Relaxed structures: Pt2NiGe4

One point defect at a time was put into Pt2NiGe4: Ge vacancy (6-fold site); Pt vacancy. The perfect cell has 28 atoms. Its lattice was held, and the atoms relaxed.

Pt2NiGe4 (R-3m), relaxed in r2SCAN+rVV10:
{"group": "R-3m", "cell": {"a": 3.904, "c": 26.103}, "sites": [["Ge", "6c", 0, 0, 0.1982], ["Ge", "6c", 0, 0, 0.3735], ["Ni", "3a", 0, 0, 0], ["Pt", "6c", 0, 0, 0.0964]]}

A neutral Ge vacancy (6-fold site) in Pt2NiGe4 (R-3m), 28-atom cell, relaxed in r2SCAN:
{"group": "R3m", "cell": {"a": 7.84, "c": 26.179}, "sites": [["Ge", "3a", 0, 0, 0.1224], ["Ge", "3a", 0, 0, 0.3054], ["Ge", "3a", 0, 0, 0.6948], ["Ge", "9b", 0.0018, 0.5009, 0.874], ["Ge", "9b", 0.1668, 0.3336, 0.0329], ["Ge", "9b", 0.1701, 0.3403, 0.6316], ["Ge", "9b", 0.1702, 0.3404, 0.4636], ["Ni", "3a", 0, 0, 0.501], ["Ni", "9b", 0.1753, 0.3506, 0.8323], ["Pt", "3a", 0, 0, 0.4064], ["Pt", "3a", 0, 0, 0.5964], ["Pt", "9b", 0.0055, 0.5027, 0.4023], ["Pt", "9b", 0.1734, 0.3467, 0.9299]]}

A neutral Ge vacancy (6-fold site) in Pt2NiGe4 (R-3m), 28-atom cell, relaxed in PBEsol:
{"group": "R3m", "cell": {"a": 7.822, "c": 26.065}, "sites": [["Ge", "3a", 0, 0, 0.3052], ["Ge", "3a", 0, 0, 0.6949], ["Ge", "3a", 0, 0, 0.8778], ["Ge", "9b", 0.0002, 0.5001, 0.3002], ["Ge", "9b", 0.0073, 0.5036, 0.7018], ["Ge", "9b", 0.0075, 0.5038, 0.8699], ["Ge", "9b", 0.1673, 0.3346, 0.4592], ["Ni", "3a", 0, 0, 0.499], ["Ni", "9b", 0.0177, 0.5088, 0.5009], ["Pt", "3a", 0, 0, 0.4037], ["Pt", "3a", 0, 0, 0.5935], ["Pt", "9b", 0.0128, 0.5064, 0.4037], ["Pt", "9b", 0.1698, 0.3396, 0.9307]]}

A neutral Ge vacancy (6-fold site) in Pt2NiGe4 (R-3m), 28-atom cell, relaxed in r2SCAN+rVV10:
{"group": "R3m", "cell": {"a": 7.808, "c": 26.103}, "sites": [["Ge", "3a", 0, 0, 0.1947], ["Ge", "3a", 0, 0, 0.6226], ["Ge", "3a", 0, 0, 0.8054], ["Ge", "9b", 0.0015, 0.5008, 0.3738], ["Ge", "9b", 0.1668, 0.3336, 0.5328], ["Ge", "9b", 0.1702, 0.3403, 0.1317], ["Ge", "9b", 0.1704, 0.3409, 0.9637], ["Ni", "3a", 0, 0, 0.0009], ["Ni", "9b", 0.1747, 0.3493, 0.3324], ["Pt", "3a", 0, 0, 0.0964], ["Pt", "3a", 0, 0, 0.9063], ["Pt", "9b", 0.0055, 0.5027, 0.9024], ["Pt", "9b", 0.1732, 0.3463, 0.4298]]}

A neutral Pt vacancy in Pt2NiGe4 (R-3m), 28-atom cell, relaxed in r2SCAN:
{"group": "R3m", "cell": {"a": 7.84, "c": 26.179}, "sites": [["Ge", "3a", 0, 0, 0.189], ["Ge", "3a", 0, 0, 0.3744], ["Ge", "3a", 0, 0, 0.6292], ["Ge", "3a", 0, 0, 0.8045], ["Ge", "9b", 0.0012, 0.5006, 0.3732], ["Ge", "9b", 0.0036, 0.5018, 0.6262], ["Ge", "9b", 0.0097, 0.5049, 0.1981], ["Ge", "9b", 0.0228, 0.5114, 0.7986], ["Ni", "3a", 0, 0, 0.0055], ["Ni", "9b", 0.1673, 0.3346, 0.3339], ["Pt", "3a", 0, 0, 0.9037], ["Pt", "9b", 0.0053, 0.5026, 0.9048], ["Pt", "9b", 0.1676, 0.3352, 0.431]]}

A neutral Pt vacancy in Pt2NiGe4 (R-3m), 28-atom cell, relaxed in PBEsol:
{"group": "R3m", "cell": {"a": 7.822, "c": 26.065}, "sites": [["Ge", "3a", 0, 0, 0.1954], ["Ge", "3a", 0, 0, 0.3717], ["Ge", "3a", 0, 0, 0.6248], ["Ge", "3a", 0, 0, 0.8067], ["Ge", "9b", 0.1675, 0.335, 0.9599], ["Ge", "9b", 0.1689, 0.3379, 0.7069], ["Ge", "9b", 0.1722, 0.3443, 0.1357], ["Ge", "9b", 0.1838, 0.3676, 0.5374], ["Ni", "3a", 0, 0, 0.9936], ["Ni", "9b", 0.0009, 0.5005, 0.9992], ["Pt", "3a", 0, 0, 0.0957], ["Pt", "9b", 0.0011, 0.5005, 0.9021], ["Pt", "9b", 0.1687, 0.3374, 0.4283]]}

A neutral Pt vacancy in Pt2NiGe4 (R-3m), 28-atom cell, relaxed in r2SCAN+rVV10:
{"group": "R3m", "cell": {"a": 7.808, "c": 26.103}, "sites": [["Ge", "3a", 0, 0, 0.189], ["Ge", "3a", 0, 0, 0.3743], ["Ge", "3a", 0, 0, 0.629], ["Ge", "3a", 0, 0, 0.8048], ["Ge", "9b", 0.001, 0.5005, 0.3734], ["Ge", "9b", 0.0038, 0.5019, 0.6264], ["Ge", "9b", 0.0103, 0.5051, 0.1979], ["Ge", "9b", 0.0252, 0.5126, 0.7981], ["Ni", "3a", 0, 0, 0.0059], ["Ni", "9b", 0.1674, 0.3348, 0.3339], ["Pt", "3a", 0, 0, 0.9039], ["Pt", "9b", 0.0056, 0.5028, 0.9049], ["Pt", "9b", 0.1675, 0.3351, 0.431]]}
